ZrTaN2 (C2/m)

The starting structure is that of ZrN (P6_3/mmc), with 1/2 of the Zr replaced by Ta in one ordered arrangement.

We optimised the atoms and lattice with plane-wave PBEsol in VASP, keeping the symmetry. For comparison we relaxed it with the machine-learned potential PET-MAD-S 1.6.

Computing times, on virtual CPUs of a shared Intel Xeon server
Method | k-points | One run
PBEsol (VASP) | 12×8×12 | 5.2 min on 2 CPUs
r2SCAN (VASP) | 12×8×12 | 4.6 min on 8 CPUs
PET-MAD-S 1.6 | n/a | under 1 s on 1 CPU
One run is the wall time to compute the 8-atom cell from scratch, at fixed geometry with those k-points, plus any analysis of its bands, orbitals and charges, which differs between methods.

The density of states is a broadened average over interpolated bands, and can be 20% or more from the value at the Fermi level itself.

The crystal is monoclinic (C2/m). Its primitive cell in extended XYZ format, in Å:
8
Lattice="0 3.0487 0 -2.387 0 4.7311 3.7033 -1.5243 4.8189" pbc="T T T"
N 1.272 1.524 3.489
N 0 0 0
N 0.045 0 6.061
N -1.193 1.524 2.366
Zr -0.752 1.524 4.576
Zr 2.069 0 4.974
Ta 0.9 1.524 7.377
Ta 0.417 0 2.173

At 0 K, PBEsol finds no imaginary vibration at the zone centre.

Property | PBEsol | PET-MAD-S 1.6
Formation energy (eV/atom) | −1.591 | −1.624
Volume per atom (Å³) | 11.06 | 11.25
Bulk modulus (GPa) | n/a | 236
Density of states at E_F (states/eV per atom) | 0.32 | n/a
Highest phonon at Γ (cm⁻¹) | 655 | 673

It has no band gap in PBEsol, and the states at the Fermi level are mainly Ta d and Zr d.